Relaxed structures: NiZnSn2

Biaxial strain was applied to NiZnSn2 in the (0001) plane. Positive strain is tensile. The atoms and the rest of the lattice relaxed, so that the only stress is the imposed one.

NiZnSn2 (P-3m1), -1% biaxial strain in the (0001) plane, relaxed in PBE:
{"group": "P-3m1", "cell": {"a": 4.199, "c": 5.103}, "sites": [["Ni", "1b", 0, 0, 0.5], ["Sn", "2d", "1/3", "2/3", 0.2914], ["Zn", "1a", 0, 0, 0]]}

NiZnSn2 (P-3m1), -2% biaxial strain in the (0001) plane, relaxed in PBE:
{"group": "P-3m1", "cell": {"a": 4.156, "c": 5.14}, "sites": [["Ni", "1b", 0, 0, 0.5], ["Sn", "2d", "1/3", "2/3", 0.2901], ["Zn", "1a", 0, 0, 0]]}

NiZnSn2 (P-3m1), -3% biaxial strain in the (0001) plane, relaxed in PBE:
{"group": "P-3m1", "cell": {"a": 4.114, "c": 5.184}, "sites": [["Ni", "1b", 0, 0, 0.5], ["Sn", "2d", "1/3", "2/3", 0.289], ["Zn", "1a", 0, 0, 0]]}

NiZnSn2 (P-3m1), -3% biaxial strain in the (0001) plane, other dimensions held, relaxed in PBE:
{"group": "P-3m1", "cell": {"a": 4.114, "c": 5.071}, "sites": [["Ni", "1b", 0, 0, 0.5], ["Sn", "2d", "1/3", "2/3", 0.2873], ["Zn", "1a", 0, 0, 0]]}
